Relaxed structures: WMo2S6

In a sheet of WMo2S6, one W atom in 4 was replaced by Sc or Cr. All runs used one cell of 36 atoms, in which the atoms and the in-plane lattice relaxed.

A sheet of WMo2S6, relaxed in r2SCAN (our DFT code):
36
Lattice="11.0296 0 0 -5.5148 9.5519 0 0 0 16.1532" pbc="T T F"
S 0.003 0.004 6.522
S 5.517 0.004 6.522
S 2.752 1.592 6.522
S 8.267 1.592 6.522
S 0.003 3.18 6.522
S 5.517 3.18 6.522
S -2.755 4.78 6.522
S 2.76 4.78 6.522
S -0.005 6.368 6.522
S 5.51 6.368 6.522
S -2.755 7.956 6.522
S 2.76 7.956 6.522
Mo 3.677 0 8.076
Mo 9.191 0 8.076
W 0.919 1.592 8.076
W 6.434 1.592 8.076
Mo -1.838 3.184 8.076
Mo 3.677 3.184 8.076
Mo 0.919 4.776 8.076
Mo 6.434 4.776 8.076
W -1.838 6.368 8.076
W 3.677 6.368 8.076
Mo -4.596 7.96 8.076
Mo 0.919 7.96 8.076
S 0.003 0.004 9.631
S 5.517 0.004 9.631
S 2.752 1.592 9.631
S 8.267 1.592 9.631
S 0.003 3.18 9.631
S 5.517 3.18 9.631
S -2.755 4.78 9.631
S 2.76 4.78 9.631
S -0.005 6.368 9.631
S 5.51 6.368 9.631
S -2.755 7.956 9.631
S 2.76 7.956 9.631

A sheet of WMo2S6, relaxed in GAM (VASP):
36
Lattice="10.9143 0 0 -5.4571 9.4521 0 0 0 16.1532" pbc="T T F"
S 0.002 0.003 6.523
S 5.459 0.003 6.523
S 2.725 1.575 6.523
S 8.182 1.575 6.523
S 0.002 3.147 6.523
S 5.459 3.147 6.523
S -2.727 4.729 6.523
S 2.73 4.729 6.523
S -0.004 6.301 6.523
S 5.453 6.301 6.523
S -2.727 7.873 6.523
S 2.73 7.873 6.523
Mo 3.638 0 8.076
Mo 9.095 0 8.076
W 0.91 1.575 8.076
W 6.367 1.575 8.076
Mo -1.819 3.151 8.076
Mo 3.638 3.151 8.076
Mo 0.91 4.726 8.076
Mo 6.367 4.726 8.076
W -1.819 6.301 8.076
W 3.638 6.301 8.076
Mo -4.548 7.877 8.076
Mo 0.91 7.877 8.076
S 0.002 0.003 9.63
S 5.459 0.003 9.63
S 2.725 1.575 9.63
S 8.182 1.575 9.63
S 0.002 3.147 9.63
S 5.459 3.147 9.63
S -2.727 4.729 9.63
S 2.73 4.729 9.63
S -0.004 6.301 9.63
S 5.453 6.301 9.63
S -2.727 7.873 9.63
S 2.73 7.873 9.63

A sheet of WMo2S6, relaxed in WC (SIESTA):
36
Lattice="10.9427 0 0 -5.4714 9.4767 0 0 0 16.1532" pbc="T T F"
S 0.001 0.002 6.504
S 5.472 0.002 6.504
S 2.734 1.579 6.504
S 8.205 1.579 6.504
S 0.001 3.157 6.504
S 5.472 3.157 6.504
S -2.735 4.74 6.504
S 2.737 4.74 6.504
S -0.002 6.318 6.504
S 5.469 6.318 6.504
S -2.735 7.896 6.504
S 2.737 7.896 6.504
Mo 3.648 0 8.076
Mo 9.119 0 8.076
W 0.912 1.579 8.076
W 6.383 1.579 8.076
Mo -1.824 3.159 8.076
Mo 3.648 3.159 8.076
Mo 0.912 4.738 8.076
Mo 6.383 4.738 8.076
W -1.824 6.318 8.076
W 3.648 6.318 8.076
Mo -4.559 7.897 8.076
Mo 0.912 7.897 8.076
S 0.001 0.002 9.648
S 5.472 0.002 9.648
S 2.734 1.579 9.648
S 8.205 1.579 9.648
S 0.001 3.157 9.648
S 5.472 3.157 9.648
S -2.735 4.74 9.648
S 2.737 4.74 9.648
S -0.002 6.318 9.648
S 5.469 6.318 9.648
S -2.735 7.896 9.648
S 2.737 7.896 9.648

Sc substituting for W in a sheet of WMo2S6, 1 in 4, relaxed in r2SCAN (our DFT code):
36
Lattice="11.1727 0 0 -5.5863 9.6758 0 0 0 16.1532" pbc="T T F"
S 5.656 0.011 6.528
S 2.934 1.613 6.531
S 8.43 1.613 6.545
S 5.656 3.215 6.528
S -0.07 3.347 6.531
S 2.768 4.794 6.545
S -2.819 4.904 6.528
S 5.542 6.395 6.528
S -0.044 6.506 6.528
S 2.767 7.997 6.528
S -2.819 8.107 6.545
S 5.516 9.554 6.531
Mo 3.812 0.015 8.076
Sc 0.931 1.613 8.076
W 6.577 1.613 8.076
Mo 3.812 3.21 8.076
Mo -1.893 3.309 8.076
Mo 6.517 4.838 8.076
Mo 0.874 4.907 8.076
W 3.695 6.399 8.076
W -1.892 6.502 8.076
Mo 6.46 7.995 8.076
Mo 0.931 8.063 8.076
Mo 3.693 9.592 8.076
S 5.656 0.011 9.625
S 2.934 1.613 9.622
S 8.43 1.613 9.608
S 5.656 3.215 9.625
S -0.07 3.347 9.622
S 2.768 4.794 9.608
S -2.819 4.904 9.625
S 5.542 6.395 9.625
S -0.044 6.506 9.625
S 2.767 7.997 9.625
S -2.819 8.107 9.608
S 5.516 9.554 9.622

Sc substituting for W in a sheet of WMo2S6, 1 in 4, relaxed in PBEsol (our DFT code):
36
Lattice="11.0293 0 0 -5.5147 9.5517 0 0 0 16.1532" pbc="T T F"
S 5.577 0.006 6.522
S 2.89 1.592 6.529
S 8.321 1.592 6.537
S 5.577 3.178 6.522
S -0.067 3.299 6.529
S 2.733 4.733 6.537
S -2.783 4.833 6.522
S 5.478 6.317 6.522
S -0.036 6.418 6.522
S 2.732 7.903 6.522
S -2.782 8.003 6.537
S 5.448 9.436 6.529
Mo 3.755 0.01 8.076
Sc 0.919 1.592 8.076
W 6.488 1.592 8.076
Mo 3.755 3.174 8.076
Mo -1.869 3.257 8.076
Mo 0.871 4.839 8.076
Mo 6.434 4.776 8.076
W 3.649 6.321 8.076
W -1.865 6.415 8.076
Mo 6.385 7.896 8.076
Mo 0.919 7.96 8.076
Mo 3.646 9.478 8.076
S 5.577 0.006 9.63
S 2.89 1.592 9.624
S 8.321 1.592 9.616
S 5.577 3.178 9.63
S -0.067 3.299 9.624
S 2.733 4.733 9.616
S -2.783 4.833 9.63
S 5.478 6.317 9.63
S -0.036 6.418 9.63
S 2.732 7.903 9.63
S -2.782 8.003 9.616
S 5.448 9.436 9.624

Sc substituting for W in a sheet of WMo2S6, 1 in 4, relaxed in GAM (VASP):
36
Lattice="11.086 0 0 -5.543 9.6008 0 0 0 16.1532" pbc="T T F"
S 5.617 0.009 6.529
S 2.925 1.6 6.535
S 5.617 3.191 6.529
S -0.077 3.333 6.535
S -2.8 4.869 6.529
S 5.498 6.341 6.529
S -0.045 6.46 6.529
S 2.743 7.932 6.529
S 5.466 9.468 6.535
S 8.36 1.6 6.55
S 2.749 4.761 6.55
S -2.794 8.04 6.55
Mo 3.795 0.014 8.076
Sc 0.924 1.6 8.076
W 6.521 1.6 8.076
Mo 3.795 3.187 8.076
Mo -1.886 3.293 8.076
Mo 6.467 4.8 8.076
Mo 0.862 4.88 8.076
W -1.875 6.448 8.076
W 3.668 6.353 8.076
Mo 6.405 7.921 8.076
Mo 0.924 8.001 8.076
Mo 3.657 9.508 8.076
S 5.617 0.009 9.624
S 2.925 1.6 9.618
S 8.36 1.6 9.603
S 5.617 3.191 9.624
S -0.077 3.333 9.618
S 2.749 4.761 9.603
S -2.8 4.869 9.624
S 5.498 6.341 9.624
S -0.045 6.46 9.624
S 2.743 7.932 9.624
S -2.794 8.04 9.603
S 5.466 9.468 9.618

Sc substituting for W in a sheet of WMo2S6, 1 in 4, relaxed in HSE06 (our DFT code):
36
Lattice="11.0756 0 0 -5.5378 9.5917 0 0 0 16.1532" pbc="T T F"
S 5.606 0.007 6.531
S 2.918 1.599 6.537
S 5.606 3.191 6.531
S -0.075 3.327 6.537
S -2.797 4.858 6.531
S 5.498 6.339 6.531
S -0.04 6.45 6.531
S 2.741 7.931 6.531
S 5.463 9.462 6.537
S 8.359 1.599 6.55
S 2.743 4.75 6.55
S -2.795 8.039 6.55
Mo 3.782 0.013 8.076
Sc 0.923 1.599 8.076
W 6.517 1.599 8.076
Mo 3.782 3.184 8.076
Mo -1.88 3.282 8.076
Mo 6.461 4.796 8.076
Mo 0.867 4.867 8.076
W 3.664 6.346 8.076
W -1.874 6.443 8.076
Mo 6.404 7.921 8.076
Mo 0.923 7.993 8.076
Mo 3.658 9.507 8.076
S 5.606 0.007 9.622
S 2.918 1.599 9.616
S 8.359 1.599 9.603
S 5.606 3.191 9.622
S -0.075 3.327 9.616
S 2.743 4.75 9.603
S -2.797 4.858 9.622
S 5.498 6.339 9.622
S -0.04 6.45 9.622
S 2.741 7.931 9.622
S -2.795 8.039 9.603
S 5.463 9.462 9.616

Sc substituting for W in a sheet of WMo2S6, 1 in 4, relaxed in WC (SIESTA):
36
Lattice="11.0819 0 0 -5.541 9.5972 0 0 0 16.1532" pbc="T T F"
S 5.603 0.008 6.511
S 2.899 1.6 6.516
S 8.361 1.6 6.526
S 5.603 3.191 6.511
S -0.064 3.31 6.516
S 2.746 4.755 6.526
S -2.795 4.856 6.511
S 5.503 6.348 6.511
S -0.038 6.448 6.511
S 2.746 7.94 6.511
S -2.795 8.041 6.526
S 5.477 9.486 6.516
Mo 3.772 0.013 8.076
Sc 0.923 1.6 8.076
W 6.52 1.6 8.076
Mo 3.772 3.186 8.076
Mo -1.875 3.273 8.076
Mo 6.464 4.799 8.076
Mo 0.874 4.86 8.076
W 3.666 6.35 8.076
W -1.875 6.446 8.076
Mo 6.415 7.936 8.076
Mo 0.923 7.998 8.076
Mo 3.666 9.523 8.076
S 5.603 0.008 9.642
S 2.899 1.6 9.637
S 8.361 1.6 9.627
S 5.603 3.191 9.642
S -0.064 3.31 9.637
S 2.746 4.755 9.627
S -2.795 4.856 9.642
S 5.503 6.348 9.642
S -0.038 6.448 9.642
S 2.746 7.94 9.642
S -2.795 8.041 9.627
S 5.477 9.486 9.637

Cr substituting for W in a sheet of WMo2S6, 1 in 4, relaxed in r2SCAN (our DFT code):
36
Lattice="10.9939 0 0 -5.497 9.521 0 0 0 16.1532" pbc="T T F"
S 5.493 0.008 6.52
S 8.246 1.587 6.517
S 5.493 3.166 6.52
S -2.74 4.761 6.52
S 2.748 4.76 6.517
S -0.005 6.34 6.52
S 5.492 6.354 6.52
S -2.749 7.935 6.517
S 2.757 7.933 6.52
S 0.037 0.063 6.567
S 2.675 1.587 6.567
S 0.037 3.11 6.567
Mo 3.654 0.006 8.076
Mo 9.172 0.006 8.076
Cr 0.916 1.587 8.076
W 6.414 1.587 8.076
Mo -1.822 3.168 8.076
Mo 3.654 3.168 8.076
Mo 0.916 4.749 8.076
Mo 6.413 4.761 8.076
W -1.833 6.348 8.076
W 3.664 6.347 8.076
Mo -4.581 7.946 8.076
Mo 0.916 7.934 8.076
S 5.493 0.008 9.633
S 0.037 0.063 9.586
S 2.675 1.587 9.586
S 8.246 1.587 9.635
S 0.037 3.11 9.586
S 5.493 3.166 9.633
S -2.74 4.761 9.633
S 2.748 4.76 9.635
S -0.005 6.34 9.633
S 5.492 6.354 9.633
S -2.749 7.935 9.635
S 2.757 7.933 9.633

Cr substituting for W in a sheet of WMo2S6, 1 in 4, relaxed in PBEsol (our DFT code):
36
Lattice="10.8495 0 0 -5.4247 9.3959 0 0 0 16.1532" pbc="T T F"
S 5.417 0.004 6.513
S 8.139 1.566 6.51
S 5.417 3.128 6.513
S -2.705 4.693 6.513
S 2.711 4.696 6.51
S 0.001 6.256 6.513
S 5.425 6.272 6.513
S -2.714 7.832 6.51
S 2.719 7.835 6.513
S 0.039 0.068 6.562
S 2.634 1.566 6.562
S 0.039 3.064 6.562
Mo 3.604 0.004 8.076
Mo 9.051 0.009 8.076
Cr 0.904 1.566 8.076
W 6.328 1.566 8.076
Mo -1.798 3.123 8.076
Mo 3.604 3.128 8.076
Mo 0.907 4.685 8.076
Mo 6.329 4.698 8.076
W -1.808 6.263 8.076
W 3.617 6.265 8.076
Mo -4.518 7.843 8.076
Mo 0.904 7.83 8.076
S 5.417 0.004 9.64
S 0.039 0.068 9.59
S 2.634 1.566 9.59
S 8.139 1.566 9.643
S 0.039 3.064 9.59
S 5.417 3.128 9.64
S -2.705 4.693 9.64
S 2.711 4.696 9.643
S 0.001 6.256 9.64
S 5.425 6.272 9.64
S -2.714 7.832 9.643
S 2.719 7.835 9.64

Cr substituting for W in a sheet of WMo2S6, 1 in 4, relaxed in GAM (VASP):
36
Lattice="10.8802 0 0 -5.4401 9.4225 0 0 0 16.1532" pbc="T T F"
S 5.436 0.006 6.52
S 8.159 1.57 6.517
S 5.436 3.135 6.52
S -2.713 4.71 6.52
S 2.721 4.713 6.517
S -0.003 6.275 6.52
S 5.437 6.289 6.52
S -2.719 7.851 6.517
S 2.727 7.853 6.52
S 0.035 0.061 6.568
S 2.65 1.57 6.568
S 0.035 3.08 6.568
Mo 3.618 0.004 8.076
Mo 9.075 0.006 8.076
Cr 0.907 1.57 8.076
W 6.346 1.57 8.076
Mo -1.806 3.135 8.076
Mo 3.618 3.137 8.076
Mo 0.908 4.701 8.076
Mo 6.347 4.711 8.076
W -1.813 6.281 8.076
W 3.627 6.282 8.076
Mo -4.532 7.862 8.076
Mo 0.907 7.852 8.076
S 5.436 0.006 9.633
S 0.035 0.061 9.585
S 2.65 1.57 9.585
S 8.159 1.57 9.636
S 0.035 3.08 9.585
S 5.436 3.135 9.633
S -2.713 4.71 9.633
S 2.721 4.713 9.636
S -0.003 6.275 9.633
S 5.437 6.289 9.633
S -2.719 7.851 9.636
S 2.727 7.853 9.633

Cr substituting for W in a sheet of WMo2S6, 1 in 4, relaxed in HSE06 (our DFT code):
36
Lattice="10.8839 0 0 -5.442 9.4258 0 0 0 16.1532" pbc="T T F"
S 5.435 0.004 6.523
S 8.168 1.571 6.52
S 5.435 3.138 6.523
S -2.714 4.709 6.523
S 2.719 4.709 6.52
S 0 6.276 6.523
S 5.442 6.292 6.523
S -2.723 7.859 6.52
S 2.728 7.859 6.523
S 0.039 0.067 6.574
S 2.644 1.571 6.574
S 0.039 3.075 6.574
Mo 3.614 0.007 8.076
Mo 9.083 0.009 8.076
Cr 0.907 1.571 8.076
W 6.349 1.571 8.076
Mo -1.801 3.133 8.076
Mo 3.614 3.135 8.076
Mo 0.908 4.697 8.076
Mo 6.349 4.713 8.076
W -1.814 6.284 8.076
W 3.628 6.283 8.076
Mo -4.534 7.87 8.076
Mo 0.907 7.855 8.076
S 5.435 0.004 9.629
S 0.039 0.067 9.579
S 2.644 1.571 9.579
S 8.168 1.571 9.633
S 0.039 3.075 9.579
S 5.435 3.138 9.629
S -2.714 4.709 9.629
S 2.719 4.709 9.633
S 0 6.276 9.629
S 5.442 6.292 9.629
S -2.723 7.859 9.633
S 2.728 7.859 9.629

Cr substituting for W in a sheet of WMo2S6, 1 in 4, relaxed in WC (SIESTA):
36
Lattice="10.9035 0 0 -5.4518 9.4427 0 0 0 16.1532" pbc="T T F"
S 5.445 0.005 6.502
S 0.038 0.065 6.548
S 2.651 1.574 6.548
S 8.18 1.574 6.499
S 0.038 3.083 6.548
S 5.445 3.143 6.502
S -2.718 4.717 6.502
S 2.725 4.72 6.499
S 0 6.287 6.502
S 5.451 6.304 6.502
S -2.727 7.871 6.499
S 2.733 7.873 6.502
Mo 3.622 0.005 8.076
Mo 9.097 0.009 8.076
Cr 0.909 1.574 8.076
W 6.359 1.574 8.076
Mo -1.806 3.139 8.076
Mo 3.622 3.142 8.076
Mo 0.911 4.708 8.076
Mo 6.36 4.721 8.076
W -1.817 6.294 8.076
W 3.635 6.296 8.076
Mo -4.541 7.883 8.076
Mo 0.909 7.869 8.076
S 0.038 0.065 9.605
S 2.651 1.574 9.605
S 0.038 3.083 9.605
S 5.445 0.005 9.651
S 8.18 1.574 9.654
S 5.445 3.143 9.651
S -2.718 4.717 9.651
S 2.725 4.72 9.654
S 0 6.287 9.651
S 5.451 6.304 9.651
S -2.727 7.871 9.654
S 2.733 7.873 9.651
